Computed properties of Na2Li2OSe (R3m)

Na2Li2OSe was modelled from Na2Li2SSe (R3m; itself made from Li2S by substitution) by replacing S by O.

How was it computed?
We optimised the atoms and lattice with plane-wave PBEsol in VASP, keeping the symmetry. For comparison we relaxed it with the machine-learned potential SevenNet-0.

A machine-learned potential finds that this structure, once disturbed, distorts and gains at least 134 meV per atom.

Where are the atoms?
The crystal is trigonal (R3m). Its primitive cell in POSCAR format:
Na2Li2OSe
1.0
2.1138 3.6612 0
-2.1138 3.6612 0
0 -2.4408 6.4085
Li Na O Se
2 2 1 1
Direct
0.6075 0.6075 0.8225
0.1379 0.1379 0.4137
0.8588 0.8588 0.5763
0.3896 0.3896 0.1688
0.5062 0.5062 0.5185
0.0001 0.0001 0.0002

What does the calculation predict?
Property | PBEsol | SevenNet-0
Band gap (eV) | 1.62 | n/a
Formation energy (eV/atom) | −1.162 | −1.152
Volume per atom (Å³) | 16.53 | 17.21
Harmonic-mean electron mass (m_e) | 0.307 | n/a
Mean electronic permittivity | 3.96 | n/a
Highest TO phonon at Γ (cm⁻¹) | 442 | 447

In PBEsol the gap is direct; the valence edge is mainly Se p; the conduction edge is mainly Na s and Se s.

What is known of its stability?
At 0 K, PBEsol finds it unstable, with imaginary vibration at the zone centre (down to 84i cm⁻¹).

Computing times, on virtual CPUs of a shared server
Method | k-points | One run
PBEsol (VASP) | 7×7×7 | 56 s on 1 CPU
SevenNet-0 | n/a | under 1 s on 1 CPU
One run is the wall time to compute the 6-atom cell from scratch, at fixed geometry with those k-points, plus any analysis of its bands, orbitals and charges, which differs between methods.